Tetragonal V4CrS4 from first principles

This crystal was modelled from V5Te4 (I4/m) by replacing 20% of the V by Cr in an ordered pattern, then replacing Te by S.

We optimised the atoms and lattice with plane-wave r2SCAN in VASP, keeping the symmetry. For comparison we relaxed it with PBEsol (VASP) and the machine-learned potential PET-OMat-S.

Computing times, on virtual CPUs of a shared Intel Xeon server
Method | k-points | One run
r2SCAN (VASP) | 8×8×8 | not given
r2SCAN (GPAW) | 8×8×8 | 6 min on 8 CPUs
PBEsol (VASP) | 8×8×8 | not given
PET-OMat-S | n/a | under 1 s on 1 CPU
PBEsol+DMFT (w2dynamics) | 12×12×12 | not given
One run is the wall time to compute the 9-atom cell from scratch, at fixed geometry with those k-points, plus any analysis of its bands, orbitals and charges, which differs between methods. DMFT's k-points and times are for primitive cells, which can have fewer atoms, and one run covers its bands and all the iterations of its loop.

The properties listed below are for a state with no moment on Cr. The formation energy's elemental references include the S8 molecule. The density of states is a broadened average over interpolated bands, and can be 20% or more from the value at the Fermi level itself.

The crystal is tetragonal (I4/m). Its primitive cell in fractional coordinates:
a, b, c = 6.447, 6.447, 6.447 Å; α, β, γ = 93.51°, 93.51°, 151.34°
Cr 0 0 0
V 0.3015 0.3809 0.6824
V 0.6985 0.6191 0.3176
V 0.6191 0.3015 0.9206
V 0.3809 0.6985 0.0794
S 0.0639 0.2714 0.3353
S 0.9361 0.7286 0.6647
S 0.7286 0.0639 0.7925
S 0.2714 0.9361 0.2075

At 0 K, PET-OMat-S finds no imaginary vibration in a supercell of 72 atoms.

Formation energy (eV/atom): r2SCAN gives −0.925, PBEsol gives −0.968, PET-OMat-S gives −0.815
Volume per atom (Å³): r2SCAN gives 13.84, PBEsol gives 13.39, PET-OMat-S gives 13.99
Bulk modulus (GPa): PET-OMat-S gives 117
Density of states at E_F (states/eV per atom): r2SCAN gives 0.57, PBEsol gives 0.65

It has no band gap in r2SCAN, and the states at the Fermi level are mainly V d. Dynamical mean-field theory (PBEsol+DMFT in w2dynamics; U = 4.5 eV and J = 0.7 eV on Cr d; U = 4.9 eV and J = 0.64 eV on V d; a static U of 3 eV on S p) describes the paramagnet at 600 K. Such results depend on U and J, and some true Mott insulators stay metals. The paramagnet is a Fermi liquid. It has a mass enhancement of 1.3 and no large unscreened d moment.